W2V2CN3 (Cmmm)

W2V2CN3 was built from Ti2V2CN3 (Cmmm; itself made from TiN by substitution) by replacing Ti by W.

Structure relaxed by r2SCAN in our DFT code. Relaxed separately: the hybrid HSE06 (our DFT code) and PBEsol (our DFT code).

Computing times, on virtual CPUs of a shared AMD EPYC server
Method | k-points | One run
r2SCAN (our DFT code) | 8×8×13 | 46 s on 1 CPU
PBEsol (our DFT code) | 8×8×13 | 33 s on 1 CPU
r2SCAN+rVV10 (our DFT code) | 8×8×13 | 37 s on 1 CPU
HSE06 (our DFT code) | 7×7×11 | 53 s on 4 CPUs
PBEsol+DMFT (w2dynamics) | 14×8×8 | not given
One run is the wall time to compute the 8-atom cell from scratch, at fixed geometry with those k-points, plus any analysis of its bands, orbitals and charges, which differs between methods. DMFT's k-points and times are for primitive cells, which can have fewer atoms, and one run covers its bands and all the iterations of its loop.

A machine-learned potential finds that this structure, once disturbed, distorts and gains at least 71 meV per atom. The formation energy's elemental references include diamond-cubic C. HSE06 tends to make a metal's bands too wide and its moments too large, so a GGA is often nearer to measurement. The density of states is a broadened average over interpolated bands, and can be 20% or more from the value at the Fermi level itself.

The crystal is orthorhombic (Cmmm). Its primitive cell in extended XYZ format, in Å:
8
Lattice="3.005 -4.2169 0 3.005 4.2169 0 0 0 3.0179" pbc="T T T"
C 0 0 1.509
N 1.503 -2.108 0
N 3.005 0 1.509
N 1.503 2.108 0
W 3.005 2.167 1.509
W 3.005 -2.167 1.509
V 4.603 0 0
V 1.407 0 0

Property | r2SCAN | HSE06 | PBEsol
Formation energy (eV/atom) | −0.407 | −0.280 | −0.465
Volume per atom (Å³) | 9.56 | 9.39 | 9.40
Bulk modulus (GPa) | n/a | n/a | 354
Density of states at E_F (states/eV per atom) | 0.70 | 0.50 | 0.69
Shear modulus (GPa) | n/a | n/a | 122
Debye temperature from elasticity (K) | n/a | n/a | 514

It has no band gap in r2SCAN, and the states at the Fermi level are mainly V d and W d. It has none in HSE06 either. LDA in the program VASP disagrees on the formation energy, giving −0.644 eV/atom. The hybrid HISS in our DFT code has no result, as its electronic state failed the program's own checks. Dynamical mean-field theory (PBEsol+DMFT in w2dynamics; U = 5.8 eV and J = 0.64 eV on V d; a static U of 6 eV on N p) describes the paramagnet at 600 K. Such results depend on U and J, and some true Mott insulators stay metals. The paramagnet is a Fermi liquid. It has a mass enhancement of 1.5 and no large unscreened d moment.

At 0 K, PBEsol finds it unstable, with imaginary vibration at the zone centre (down to 212i cm⁻¹).